Relaxed structures: SiC

In SiC, one Si atom in 12 (site 6 of 6) was replaced by Al, Ga or Sb. All runs used one cell of 24 atoms, in which the atoms and the lattice relaxed.

Al substituting for Si (site 6 of 6) in SiC (Cm), 1 in 12, spin-polarized, relaxed in PBEsol (VASP):
24
Lattice="-0.0081 -6.167 -0.0056 1.8854 3.0812 -5.1523 6.2821 -1.529 5.0475" pbc="T T T"
C 2.836 -1.542 -3.831
C 2.825 1.543 -3.774
Si 1.869 -3.098 -3.28
Si 1.871 0.016 -3.283
C 1.917 -3.141 -1.399
C 1.92 0.057 -1.399
C 4.664 -1.544 -1.252
C 4.701 -4.624 -1.242
Si 3.641 -3.091 -0.712
Si 3.645 0.013 -0.712
Si 1.11 -4.624 -0.594
C 6.133 -4.604 -0.577
Al 1.178 -1.54 -0.568
C 6.111 -1.54 -0.596
C 6.289 -4.612 1.001
C 6.287 -1.533 0.99
C 3.56 -3.079 1.183
C 3.561 0.005 1.179
Si 5.383 -3.071 1.668
Si 5.378 0.008 1.666
Si 2.728 -4.622 1.939
Si 2.725 -1.535 1.942
Si 5.196 -6.153 3.921
Si 5.159 -3.077 3.932

Ga substituting for Si (site 6 of 6) in SiC (Cm), 1 in 12, spin-polarized, relaxed in PBEsol (VASP):
24
Lattice="-0.0109 -6.1706 -0.0073 1.8779 3.0825 -5.1564 6.2756 -1.5257 5.0608" pbc="T T T"
C 2.826 -1.543 -3.832
C 2.816 1.543 -3.757
Si 1.859 -3.098 -3.28
Si 1.863 0.013 -3.28
C 1.91 -3.148 -1.402
C 1.916 0.06 -1.398
C 4.658 -1.543 -1.252
C 4.694 -4.628 -1.241
Si 3.633 -3.088 -0.71
Si 3.64 0.013 -0.706
Si 1.106 -4.627 -0.591
C 6.126 -4.603 -0.57
Ga 1.132 -1.541 -0.569
C 6.106 -1.533 -0.592
C 6.28 -4.613 1.008
C 6.279 -1.53 0.997
C 3.554 -3.081 1.182
C 3.558 0.006 1.184
Si 5.371 -3.069 1.67
Si 5.372 0.011 1.674
Si 2.726 -4.623 1.942
Si 2.725 -1.535 1.945
Si 5.191 -6.153 3.928
Si 5.157 -3.073 3.931

Sb substituting for Si (site 6 of 6) in SiC (Cm), 1 in 12, relaxed in PBEsol (VASP):
24
Lattice="-0.0032 -6.2225 -0.0067 1.8806 3.1066 -5.1893 6.3342 -1.5469 5.1057" pbc="T T T"
C 2.856 -1.558 -3.846
C 2.855 1.555 -3.682
Si 1.853 -3.102 -3.309
Si 1.853 -0.012 -3.309
C 1.985 -3.222 -1.418
C 1.986 0.11 -1.41
C 4.678 -1.56 -1.251
C 4.727 -4.66 -1.235
Si 3.726 -3.129 -0.706
Si 3.732 0.019 -0.689
Si 1.102 -4.664 -0.575
C 6.199 -4.645 -0.579
Sb 1.033 -1.56 -0.589
C 6.168 -1.57 -0.589
C 6.332 -4.667 1.029
C 6.325 -1.549 1.023
C 3.578 -3.108 1.183
C 3.589 0.002 1.201
Si 5.417 -3.107 1.659
Si 5.423 0.002 1.692
Si 2.772 -4.667 1.959
Si 2.81 -1.549 2
Si 5.034 -3.106 3.892
Si 5.234 -6.21 3.953
